Relaxed structures: RuAl2

In RuAl2, one Al atom in 32 was replaced by Be or Na. All runs used one cell of 48 atoms, in which the atoms and the lattice relaxed.

RuAl2 (Fddd), relaxed in r2SCAN+rVV10+SOC:
{"group": "Fddd", "origin": 2, "cell": {"a": 4.699, "b": 7.963, "c": 8.771}, "sites": [["Al", "16f", 0.125, 0.2959, 0.125], ["Ru", "8b", 0.125, 0.125, 0.625]]}

Be substituting for Al in RuAl2 (Fddd), 1 in 32, relaxed in r2SCAN:
48
Lattice="4.6866 -7.9497 -0.0029 -4.6866 -7.9497 0.0029 4.692 0 -8.7881" pbc="T T T"
Ru 4.697 -11.929 -8.784
Al 2.35 -10.564 -8.779
Al 4.681 -9.302 -8.763
Ru 2.335 -7.942 -8.779
Ru 7.039 -7.949 -8.787
Al 4.743 -14.573 -8.697
Ru 3.507 -13.902 -6.58
Al 3.537 -11.285 -6.587
Ru 1.176 -9.926 -6.59
Ru 5.862 -9.948 -6.592
Al 3.439 -8.528 -6.582
Be 1.176 -7.373 -6.59
Al 5.862 -7.348 -6.592
Ru 3.531 -5.953 -6.603
Al 1.176 -4.711 -6.59
Al 5.862 -4.603 -6.592
Al 3.501 -3.336 -6.595
Al 3.599 -0.578 -6.6
Al 2.295 -6.623 -4.486
Al 2.338 -14.534 -4.394
Ru 2.344 -11.921 -4.39
Al 0.002 -10.564 -4.4
Al 4.696 -10.557 -4.394
Al 2.339 -9.317 -4.387
Ru 0.016 -7.942 -4.401
Ru 4.686 -7.949 -4.398
Al -0.008 -5.329 -4.386
Al 4.666 -5.342 -4.396
Ru 2.341 -3.98 -4.398
Al 2.358 -1.352 -4.419
Ru 1.167 -13.911 -2.192
Al 1.171 -11.295 -2.196
Ru -1.17 -9.931 -2.196
Ru 3.516 -9.93 -2.198
Al 1.173 -8.574 -2.191
Al -1.17 -7.323 -2.196
Al 3.516 -7.291 -2.198
Ru 1.179 -5.962 -2.202
Al -1.17 -4.597 -2.196
Al 3.516 -4.59 -2.198
Al 1.175 -3.345 -2.198
Al 1.173 -0.624 -2.203
Al 2.337 -10.557 -0.003
Al 0.008 -6.585 0
Al -2.332 -5.329 -0.006
Al 2.367 -5.342 -0.001
Ru 0.002 -3.971 -0.004
Al 0.007 -1.367 -0.007

Be substituting for Al in RuAl2 (Fddd), 1 in 32, relaxed in PBEsol:
48
Lattice="4.681 -7.946 -0.0027 -4.681 -7.946 0.0027 4.686 0 -8.7737" pbc="T T T"
Ru 4.691 -11.924 -8.77
Al 2.346 -10.558 -8.765
Ru 2.331 -7.938 -8.763
Ru 7.029 -7.946 -8.772
Al 7.05 -5.341 -8.774
Al 4.737 -14.566 -8.682
Al 4.674 -9.298 -8.749
Ru 3.504 -13.897 -6.568
Al 3.532 -11.28 -6.576
Ru 1.174 -9.919 -6.579
Ru 5.855 -9.944 -6.582
Al 3.433 -8.522 -6.571
Be 1.174 -7.371 -6.579
Al 5.855 -7.346 -6.582
Ru 3.525 -5.951 -6.592
Al 1.174 -4.708 -6.579
Al 5.855 -4.6 -6.582
Al 3.497 -3.334 -6.584
Al 3.596 -0.576 -6.59
Al 2.292 -6.62 -4.479
Al 2.335 -14.527 -4.387
Ru 2.341 -11.915 -4.383
Al 0.002 -10.558 -4.393
Al 4.69 -10.552 -4.387
Al 2.337 -9.312 -4.38
Ru 0.017 -7.938 -4.395
Ru 4.681 -7.946 -4.391
Al -0.008 -5.328 -4.379
Al 4.66 -5.341 -4.389
Ru 2.338 -3.978 -4.391
Al 2.355 -1.352 -4.412
Ru 1.166 -13.905 -2.188
Al 1.169 -11.291 -2.193
Ru -1.169 -9.927 -2.192
Ru 3.512 -9.926 -2.195
Al 1.171 -8.569 -2.187
Al -1.169 -7.32 -2.192
Al 3.512 -7.288 -2.195
Ru 1.177 -5.959 -2.199
Al -1.169 -4.595 -2.192
Al 3.512 -4.589 -2.195
Al 1.174 -3.345 -2.194
Al 1.172 -0.623 -2.199
Al 2.334 -10.552 -0.002
Al 0.008 -6.581 0
Al -2.33 -5.328 -0.005
Ru 0.002 -3.969 -0.003
Al 0.006 -1.366 -0.007

Be substituting for Al in RuAl2 (Fddd), 1 in 32, relaxed in r2SCAN+rVV10+SOC:
48
Lattice="4.678 -7.9358 -0.0029 -4.678 -7.9358 0.0029 4.6834 0 -8.7748" pbc="T T T"
Ru 4.689 -11.908 -8.771
Al 2.346 -10.545 -8.766
Al 4.672 -9.285 -8.75
Ru 2.331 -7.928 -8.765
Ru 7.026 -7.936 -8.774
Al 4.734 -14.548 -8.684
Ru 3.501 -13.878 -6.57
Al 3.53 -11.266 -6.577
Ru 1.174 -9.909 -6.58
Ru 5.852 -9.932 -6.583
Al 3.433 -8.513 -6.572
Be 1.174 -7.359 -6.58
Al 5.852 -7.335 -6.583
Ru 3.524 -5.942 -6.593
Al 1.174 -4.703 -6.58
Al 5.852 -4.596 -6.583
Al 3.495 -3.33 -6.586
Al 3.592 -0.578 -6.59
Al 2.291 -6.612 -4.478
Al 2.334 -14.51 -4.387
Ru 2.339 -11.9 -4.384
Al 0.001 -10.545 -4.393
Al 4.687 -10.539 -4.387
Al 2.335 -9.299 -4.38
Ru 0.016 -7.928 -4.394
Ru 4.677 -7.936 -4.391
Al -0.008 -5.319 -4.379
Al 4.658 -5.333 -4.389
Ru 2.336 -3.972 -4.391
Al 2.353 -1.349 -4.412
Ru 1.165 -13.887 -2.189
Al 1.168 -11.275 -2.193
Ru -1.168 -9.915 -2.192
Ru 3.51 -9.913 -2.195
Al 1.17 -8.559 -2.188
Al -1.168 -7.309 -2.192
Al 3.51 -7.278 -2.195
Ru 1.177 -5.951 -2.199
Al -1.168 -4.59 -2.192
Al 3.51 -4.583 -2.195
Al 1.173 -3.339 -2.194
Al 1.171 -0.623 -2.2
Al 2.333 -10.539 -0.003
Al 0.008 -6.574 0
Al -2.328 -5.319 -0.006
Al 2.362 -5.333 -0.001
Ru 0.002 -3.964 -0.004
Al 0.006 -1.364 -0.007

Be substituting for Al in RuAl2 (Fddd), 1 in 32, relaxed in HSE06:
48
Lattice="4.6667 -7.9439 -0.0028 -4.6667 -7.9439 0.0028 4.6718 0 -8.7565" pbc="T T T"
Ru 4.677 -11.92 -8.753
Ru 7.008 -7.944 -8.755
Al 4.724 -14.558 -8.667
Al 2.339 -10.55 -8.749
Al 4.66 -9.3 -8.732
Ru 2.324 -7.937 -8.748
Ru 3.493 -13.892 -6.556
Al 3.522 -11.283 -6.563
Ru 1.171 -9.919 -6.566
Ru 5.837 -9.941 -6.569
Al 3.42 -8.511 -6.559
Be 1.171 -7.378 -6.566
Al 5.837 -7.351 -6.569
Ru 3.515 -5.948 -6.578
Al 1.171 -4.697 -6.566
Al 5.837 -4.595 -6.569
Al 3.486 -3.339 -6.572
Al 3.588 -0.567 -6.575
Al 2.284 -6.614 -4.468
Al 2.328 -14.518 -4.378
Ru 2.334 -11.911 -4.374
Al 0.002 -10.55 -4.383
Al 4.676 -10.544 -4.378
Al 2.33 -9.314 -4.371
Ru 0.017 -7.937 -4.384
Ru 4.666 -7.944 -4.382
Al -0.008 -5.332 -4.369
Al 4.645 -5.345 -4.379
Ru 2.331 -3.976 -4.381
Al 2.348 -1.356 -4.402
Ru 1.162 -13.901 -2.185
Al 1.166 -11.292 -2.188
Ru -1.165 -9.925 -2.188
Ru 3.501 -9.924 -2.191
Al 1.168 -8.563 -2.183
Al -1.165 -7.322 -2.188
Al 3.501 -7.289 -2.191
Ru 1.173 -5.957 -2.193
Al -1.165 -4.59 -2.188
Al 3.501 -4.584 -2.191
Al 1.17 -3.348 -2.19
Al 1.168 -0.619 -2.195
Al 2.327 -10.544 -0.003
Al 0.008 -6.574 0
Al -2.323 -5.332 -0.006
Al 2.358 -5.345 -0.002
Ru 0.002 -3.967 -0.004
Al 0.006 -1.37 -0.008

Na substituting for Al in RuAl2 (Fddd), 1 in 32, relaxed in r2SCAN:
48
Lattice="4.7027 -7.9806 -0.0119 -4.7027 -7.9806 0.0119 4.7249 0 -8.8672" pbc="T T T"
Ru 4.728 -11.971 -8.864
Ru 7.095 -7.984 -8.87
Al 4.734 -1.359 -8.851
Al 2.381 -5.381 -8.847
Ru 3.443 -13.926 -6.66
Ru 5.895 -9.972 -6.656
Al 3.544 -8.602 -6.681
Al 5.895 -7.349 -6.656
Al 5.895 -4.624 -6.656
Al 3.559 -3.36 -6.654
Al 3.529 -11.341 -6.647
Ru 1.192 -10.052 -6.644
Na 1.192 -7.324 -6.644
Ru 3.644 -5.945 -6.641
Al 1.192 -4.585 -6.644
Al 3.544 -0.622 -6.62
Al 2.357 -14.596 -4.426
Ru 2.375 -11.967 -4.412
Al 0.012 -10.586 -4.428
Al 4.708 -10.609 -4.438
Al 2.353 -9.339 -4.45
Ru 4.696 -7.984 -4.443
Al 2.367 -6.602 -4.418
Al 0.003 -5.381 -4.442
Al 4.728 -5.34 -4.432
Ru 2.36 -3.991 -4.437
Al 2.356 -1.369 -4.425
Ru -0.043 -7.996 -4.338
Ru 1.17 -13.964 -2.223
Al 1.176 -11.352 -2.217
Ru -1.17 -10.01 -2.211
Ru 3.533 -9.969 -2.223
Al 1.189 -8.619 -2.211
Al -1.17 -7.362 -2.211
Al 3.533 -7.357 -2.223
Ru 1.193 -5.983 -2.211
Al -1.17 -4.625 -2.211
Al 3.533 -4.633 -2.223
Al 1.187 -3.371 -2.217
Al 1.173 -0.639 -2.223
Ru -2.298 -7.996 -0.084
Al -0.004 -14.583 -0.015
Al -2.352 -10.586 0.006
Al 2.357 -10.609 -0.008
Al 0.006 -9.349 -0.009
Al 0.005 -6.616 -0.008
Al 2.337 -5.34 -0.014
Ru -0.012 -3.986 -0.021

Na substituting for Al in RuAl2 (Fddd), 1 in 32, relaxed in PBEsol:
48
Lattice="4.6979 -7.9753 -0.0122 -4.6979 -7.9753 0.0122 4.7205 0 -8.8521" pbc="T T T"
Ru 7.087 -7.978 -8.854
Ru 4.723 -11.964 -8.849
Al 2.379 -5.379 -8.831
Al 4.732 -1.357 -8.837
Al 3.532 -8.591 -6.668
Ru 3.439 -13.916 -6.648
Al 3.527 -11.332 -6.636
Ru 1.191 -10.046 -6.633
Ru 5.889 -9.966 -6.645
Na 1.191 -7.316 -6.633
Al 5.889 -7.348 -6.645
Ru 3.642 -5.941 -6.631
Al 1.191 -4.587 -6.633
Al 5.889 -4.621 -6.645
Al 3.554 -3.356 -6.642
Al 3.549 -0.615 -6.61
Al 2.354 -14.586 -4.417
Ru 2.372 -11.959 -4.406
Al 0.012 -10.581 -4.419
Al 4.703 -10.601 -4.431
Al 2.349 -9.332 -4.441
Ru 4.691 -7.978 -4.436
Al 2.364 -6.599 -4.416
Al 0.004 -5.379 -4.435
Al 4.723 -5.338 -4.423
Ru 2.358 -3.988 -4.43
Al 2.356 -1.369 -4.42
Ru -0.042 -7.992 -4.329
Ru 1.17 -13.955 -2.218
Al 1.175 -11.345 -2.212
Ru -1.169 -10.003 -2.207
Ru 3.529 -9.962 -2.219
Al 1.188 -8.614 -2.205
Al -1.169 -7.356 -2.207
Al 3.529 -7.351 -2.219
Ru 1.191 -5.98 -2.209
Al -1.169 -4.621 -2.207
Al 3.529 -4.627 -2.219
Al 1.185 -3.37 -2.214
Al 1.172 -0.639 -2.221
Ru -2.295 -7.992 -0.085
Al -0.003 -14.574 -0.01
Al -2.35 -10.581 0.005
Al 2.355 -10.601 -0.007
Al 0.005 -9.344 -0.006
Al 0.006 -6.611 -0.009
Al 2.335 -5.338 -0.015
Ru -0.011 -3.983 -0.021

Na substituting for Al in RuAl2 (Fddd), 1 in 32, relaxed in r2SCAN+rVV10+SOC:
48
Lattice="4.6954 -7.963 -0.0118 -4.6954 -7.963 0.0118 4.7175 0 -8.8532" pbc="T T T"
Ru 7.082 -7.966 -8.856
Ru 4.72 -11.946 -8.85
Al 2.378 -5.368 -8.834
Al 4.727 -1.354 -8.838
Al 3.536 -8.583 -6.67
Ru 3.44 -13.896 -6.65
Al 3.524 -11.314 -6.636
Ru 1.19 -10.027 -6.634
Ru 5.886 -9.95 -6.646
Na 1.19 -7.306 -6.634
Al 5.886 -7.334 -6.646
Ru 3.636 -5.933 -6.63
Al 1.19 -4.576 -6.634
Al 5.886 -4.614 -6.646
Al 3.552 -3.351 -6.643
Al 3.54 -0.62 -6.61
Al 2.353 -14.565 -4.418
Ru 2.37 -11.94 -4.406
Al 0.011 -10.565 -4.421
Al 4.701 -10.586 -4.43
Al 2.349 -9.317 -4.442
Ru 4.689 -7.966 -4.436
Al 2.361 -6.59 -4.412
Al 0.003 -5.368 -4.434
Al 4.72 -5.328 -4.424
Ru 2.356 -3.983 -4.43
Al 2.353 -1.365 -4.418
Ru -0.041 -7.978 -4.333
Ru 1.169 -13.933 -2.219
Al 1.174 -11.325 -2.213
Ru -1.168 -9.987 -2.207
Ru 3.527 -9.947 -2.219
Al 1.187 -8.601 -2.207
Al -1.168 -7.344 -2.207
Al 3.527 -7.34 -2.219
Ru 1.19 -5.97 -2.208
Al -1.168 -4.616 -2.207
Al 3.527 -4.623 -2.219
Al 1.185 -3.362 -2.213
Al 1.171 -0.638 -2.22
Ru -2.296 -7.978 -0.082
Al -0.002 -14.553 -0.015
Al -2.348 -10.565 0.006
Al 2.353 -10.586 -0.008
Al 0.006 -9.328 -0.008
Al 0.006 -6.602 -0.008
Al 2.334 -5.328 -0.015
Ru -0.011 -3.977 -0.021
